Relaxed structures: Sr3MgPd3

In Sr3MgPd3, a fraction x of the Mg atoms was replaced by Li. Every composition used one cell of 14 atoms with 2 of these sites, and the atoms and the lattice relaxed.

Sr3MgPd3 (Cmcm), relaxed in PBEsol:
{"group": "Cmcm", "cell": {"a": 4.43, "b": 11.121, "c": 14.382}, "sites": [["Mg", "4a", 0, 0, 0], ["Pd", "4c", 0, 0.2966, 0.25], ["Pd", "8f", 0, 0.4248, 0.0859], ["Sr", "4c", 0, 0.0077, 0.75], ["Sr", "8f", 0, 0.2872, 0.6069]]}

Sr3MgPd3 (Cmcm), relaxed in HSE06:
{"group": "Cmcm", "cell": {"a": 4.46, "b": 11.382, "c": 14.701}, "sites": [["Mg", "4a", 0, 0, 0], ["Pd", "4c", 0, 0.2938, 0.25], ["Pd", "8f", 0, 0.4252, 0.0849], ["Sr", "4c", 0, 0.0114, 0.75], ["Sr", "8f", 0, 0.2878, 0.6068]]}

Sr6LiMgPd6 (C2/m), relaxed in PBEsol:
{"group": "C2/m", "cell": {"a": 11.082, "b": 4.386, "c": 14.337, "beta": 90.41}, "sites": [["Li", "2a", 0, 0, 0], ["Mg", "2c", 0, 0, 0.5], ["Pd", "4i", 0.0738, 0.5, 0.0825], ["Pd", "4i", 0.0753, 0.5, 0.4126], ["Pd", "4i", 0.204, 0.5, 0.2481], ["Sr", "4i", 0.0067, 0, 0.246], ["Sr", "4i", 0.2129, 0.5, 0.608], ["Sr", "4i", 0.215, 0.5, 0.8957]]}

Sr6LiMgPd6 (C2/m), relaxed in HSE06:
{"group": "C2/m", "cell": {"a": 11.354, "b": 4.401, "c": 14.706, "beta": 90.22}, "sites": [["Li", "2a", 0, 0, 0], ["Mg", "2c", 0, 0, 0.5], ["Pd", "4i", 0.0747, 0.5, 0.0822], ["Pd", "4i", 0.0753, 0.5, 0.4134], ["Pd", "4i", 0.2083, 0.5, 0.2482], ["Sr", "4i", 0.0117, 0, 0.246], ["Sr", "4i", 0.2119, 0.5, 0.608], ["Sr", "4i", 0.213, 0.5, 0.8957]]}

Sr3LiPd3 (Cmcm), relaxed in PBEsol:
{"group": "Cmcm", "cell": {"a": 4.362, "b": 11.004, "c": 14.257}, "sites": [["Li", "4a", 0, 0, 0], ["Pd", "4c", 0, 0.2973, 0.25], ["Pd", "8f", 0, 0.4275, 0.0839], ["Sr", "4c", 0, 0.0039, 0.75], ["Sr", "8f", 0, 0.284, 0.6053]]}

Sr3LiPd3 (Cmcm), relaxed in HSE06:
{"group": "Cmcm", "cell": {"a": 4.389, "b": 11.256, "c": 14.636}, "sites": [["Li", "4a", 0, 0, 0], ["Pd", "4c", 0, 0.2923, 0.25], ["Pd", "8f", 0, 0.4262, 0.0836], ["Sr", "4c", 0, 0.0095, 0.75], ["Sr", "8f", 0, 0.2863, 0.6053]]}
